Relaxed structures: Zr2Mo2C3Si

A uniaxial stress strained Zr2Mo2C3Si along [1-100]. Positive strain is tensile. Indices refer to the conventional cell of the ordered crystal (P63mc). The atoms and the rest of the lattice relaxed, so that the only stress is the imposed one.

Zr2Mo2C3Si (P63mc), -0.75% uniaxial strain along [1-100], relaxed in r2SCAN:
{"group": "Cmc2_1", "cell": {"a": 3.212, "b": 5.51, "c": 23.204}, "sites": [["C", "4a", 0, 0, 0.4962], ["C", "4a", 0, 0.3322, 0.1172], ["C", "4a", 0, 0.3332, 0.3913], ["Mo", "4a", 0, 0.0008, 0.6656], ["Mo", "4a", 0, 0.3331, 0.9424], ["Si", "4a", 0, 0.3355, 0.7437], ["Zr", "4a", 0, 0.0005, 0.8363], ["Zr", "4a", 0, 0.3337, 0.5572]]}

Zr2Mo2C3Si (P63mc), -0.75% uniaxial strain along [1-100], relaxed in PBEsol:
{"group": "Cmc2_1", "cell": {"a": 3.179, "b": 5.456, "c": 23.162}, "sites": [["C", "4a", 0, 0.0001, 0.4961], ["C", "4a", 0, 0.332, 0.1169], ["C", "4a", 0, 0.3329, 0.3917], ["Mo", "4a", 0, 0.0013, 0.6648], ["Mo", "4a", 0, 0.3334, 0.9427], ["Si", "4a", 0, 0.3358, 0.744], ["Zr", "4a", 0, 0.0009, 0.8368], ["Zr", "4a", 0, 0.3339, 0.557]]}

Zr2Mo2C3Si (P63mc), +0.75% uniaxial strain along [1-100], relaxed in r2SCAN:
{"group": "Cmc2_1", "cell": {"a": 3.2, "b": 5.594, "c": 23.094}, "sites": [["C", "4a", 0, 0, 0.9962], ["C", "4a", 0, 0.3333, 0.8912], ["C", "4a", 0, 0.3344, 0.6173], ["Mo", "4a", 0, 0.0005, 0.6658], ["Mo", "4a", 0, 0.3336, 0.4423], ["Si", "4a", 0, 0.3314, 0.2437], ["Zr", "4a", 0, 0.0004, 0.8362], ["Zr", "4a", 0, 0.333, 0.0572]]}

Zr2Mo2C3Si (P63mc), +0.75% uniaxial strain along [1-100], relaxed in PBEsol:
{"group": "Cmc2_1", "cell": {"a": 3.169, "b": 5.539, "c": 23.043}, "sites": [["C", "4a", 0, 0, 0.4961], ["C", "4a", 0, 0.3337, 0.8916], ["C", "4a", 0, 0.3345, 0.617], ["Mo", "4a", 0, 0.0011, 0.665], ["Mo", "4a", 0, 0.3333, 0.4426], ["Si", "4a", 0, 0.3311, 0.244], ["Zr", "4a", 0, 0.0008, 0.8367], ["Zr", "4a", 0, 0.3328, 0.057]]}

Zr2Mo2C3Si (P63mc), +1.5% uniaxial strain along [1-100], relaxed in r2SCAN:
{"group": "Cmc2_1", "cell": {"a": 3.195, "b": 5.635, "c": 23.034}, "sites": [["C", "4a", 0, 0, 0.9962], ["C", "4a", 0, 0.3332, 0.8911], ["C", "4a", 0, 0.3353, 0.6174], ["Mo", "4a", 0, 0.0008, 0.6659], ["Mo", "4a", 0, 0.334, 0.4423], ["Si", "4a", 0, 0.3298, 0.2437], ["Zr", "4a", 0, 0.0005, 0.8361], ["Zr", "4a", 0, 0.3328, 0.0573]]}

Zr2Mo2C3Si (P63mc), +1.5% uniaxial strain along [1-100], relaxed in PBEsol:
{"group": "Cmc2_1", "cell": {"a": 3.164, "b": 5.58, "c": 22.983}, "sites": [["C", "4a", 0, 0.0001, 0.4961], ["C", "4a", 0, 0.3339, 0.8915], ["C", "4a", 0, 0.3356, 0.6171], ["Mo", "4a", 0, 0.002, 0.6651], ["Mo", "4a", 0, 0.3334, 0.4425], ["Si", "4a", 0, 0.329, 0.244], ["Zr", "4a", 0, 0.0014, 0.8366], ["Zr", "4a", 0, 0.3324, 0.0571]]}

Zr2Mo2C3Si (P63mc), +1.5% uniaxial strain along [1-100], other dimensions held, relaxed in r2SCAN:
{"group": "Cmc2_1", "cell": {"a": 3.205, "b": 5.635, "c": 23.154}, "sites": [["C", "4a", 0, 0, 0.9962], ["C", "4a", 0, 0.3331, 0.8913], ["C", "4a", 0, 0.3349, 0.6172], ["Mo", "4a", 0, 0.0006, 0.6657], ["Mo", "4a", 0, 0.3339, 0.4424], ["Si", "4a", 0, 0.3306, 0.2436], ["Zr", "4a", 0, 0.0003, 0.8365], ["Zr", "4a", 0, 0.333, 0.0572]]}

Zr2Mo2C3Si (P63mc), +1.5% uniaxial strain along [1-100], other dimensions held, relaxed in PBEsol:
{"group": "Cmc2_1", "cell": {"a": 3.174, "b": 5.58, "c": 23.102}, "sites": [["C", "4a", 0, 0.0001, 0.4961], ["C", "4a", 0, 0.3337, 0.8917], ["C", "4a", 0, 0.3352, 0.617], ["Mo", "4a", 0, 0.0016, 0.6648], ["Mo", "4a", 0, 0.3335, 0.4426], ["Si", "4a", 0, 0.3298, 0.2438], ["Zr", "4a", 0, 0.0011, 0.837], ["Zr", "4a", 0, 0.3326, 0.057]]}
